Relaxed structures: InGa2AlSb4

A uniaxial stress strained InGa2AlSb4 along [11-20]. Positive strain is tensile. Indices refer to the conventional cell of the ordered crystal (R3m). The atoms and the rest of the lattice relaxed, so that the only stress is the imposed one.

InGa2AlSb4 (R3m), -1% uniaxial strain along [11-20], relaxed in PBEsol (VASP):
{"group": "Cm", "cell": {"a": 7.657, "b": 4.362, "c": 14.636, "beta": 99.82}, "sites": [["Al", "2a", 0.2483, 0.5, 0.2432], ["Ga", "2a", 0.0001, 0, 0.9991], ["Ga", "2a", 0.2525, 0, 0.7564], ["In", "2a", 0.0018, 0.5, 0.5027], ["Sb", "2a", 0.0606, 0, 0.1833], ["Sb", "2a", 0.0652, 0.5, 0.6975], ["Sb", "2a", 0.3086, 0.5, 0.4277], ["Sb", "2a", 0.3128, 0, 0.9401]]}

InGa2AlSb4 (R3m), -2% uniaxial strain along [11-20], relaxed in PBEsol (VASP):
{"group": "Cm", "cell": {"a": 7.681, "b": 4.318, "c": 14.655, "beta": 99.63}, "sites": [["Al", "2a", 0.2489, 0.5, 0.2434], ["Ga", "2a", 0.0006, 0, 0.9993], ["Ga", "2a", 0.2529, 0, 0.7566], ["In", "2a", 0.0028, 0.5, 0.503], ["Sb", "2a", 0.0599, 0, 0.183], ["Sb", "2a", 0.0646, 0.5, 0.6974], ["Sb", "2a", 0.3081, 0.5, 0.4274], ["Sb", "2a", 0.3122, 0, 0.9399]]}

InGa2AlSb4 (R3m), -3% uniaxial strain along [11-20], relaxed in PBEsol (VASP):
{"group": "Cm", "cell": {"a": 7.704, "b": 4.274, "c": 14.673, "beta": 99.44}, "sites": [["Al", "2a", 0.2494, 0.5, 0.2435], ["Ga", "2a", 0.0011, 0, 0.9994], ["Ga", "2a", 0.2534, 0, 0.7568], ["In", "2a", 0.0037, 0.5, 0.5033], ["Sb", "2a", 0.0592, 0, 0.1828], ["Sb", "2a", 0.064, 0.5, 0.6972], ["Sb", "2a", 0.3075, 0.5, 0.4271], ["Sb", "2a", 0.3117, 0, 0.9397]]}

InGa2AlSb4 (R3m), -3% uniaxial strain along [11-20], other dimensions held, relaxed in PBEsol (VASP):
{"group": "Cm", "cell": {"a": 7.631, "b": 4.274, "c": 14.618, "beta": 100.02}, "sites": [["Al", "2a", 0.2499, 0.5, 0.2434], ["Ga", "2a", 0.0011, 0, 0.9994], ["Ga", "2a", 0.2528, 0, 0.7569], ["In", "2a", 0.0038, 0.5, 0.5035], ["Sb", "2a", 0.0598, 0, 0.1827], ["Sb", "2a", 0.0635, 0.5, 0.6974], ["Sb", "2a", 0.3074, 0.5, 0.427], ["Sb", "2a", 0.3117, 0, 0.9398]]}
